Computed properties of PtSiGe (P4/mmm)

PtSiGe was modelled from PtSi2 (Fm-3m) by making a 2 + 2 superlattice of Si and Ge (001) planes.

How was it computed?
r2SCAN: meta-GGA DFT (VASP), gave the structure
PBEsol: plane-wave DFT (GPAW), relaxed for itself
PET-OMAD-S: machine-learned potential, relaxed for itself

Computing times, on virtual CPUs of a shared AMD EPYC server
Method | k-points | One run
r2SCAN (VASP) | 7×7×3 | not given
r2SCAN (GPAW) | 7×7×3 | 7.7 min on 8 CPUs
PBEsol (GPAW) | 7×7×3 | 2.7 min on 2 CPUs
OFR2 (VASP) | 7×7×3 | not given
PET-OMAD-S | n/a | under 1 s on 1 CPU
One run is the wall time to compute the 12-atom cell from scratch, at fixed geometry with those k-points, plus any analysis of its bands, orbitals and charges, which differs between methods.

The density of states is a broadened average over interpolated bands, and can be 20% or more from the value at the Fermi level itself.

Where are the atoms?
The crystal is tetragonal, P4/mmm (No. 123), with a = 4.161 Å, c = 11.842 Å. Its sites are Ge 4i (0, 1/2, 0.1322); Si 4i (0, 1/2, 0.3827); Pt 2g (0, 0, 0.2734), 1c (1/2, 1/2, 0), 1d (1/2, 1/2, 1/2).

What is known of its stability?
At 0 K, PET-OMAD-S finds no imaginary vibration in a supercell of 48 atoms.

What does the calculation predict?
Property | r2SCAN | PBEsol | PET-OMAD-S
Formation energy (eV/atom) | −0.362 | −0.424 | −0.441
Volume per atom (Å³) | 17.08 | 17.04 | 16.94
Bulk modulus (GPa) | n/a | n/a | 128
Density of states within 0.4 eV of E_F (states/eV per atom) | 0.33 | 0.36 | n/a

It has no band gap in r2SCAN.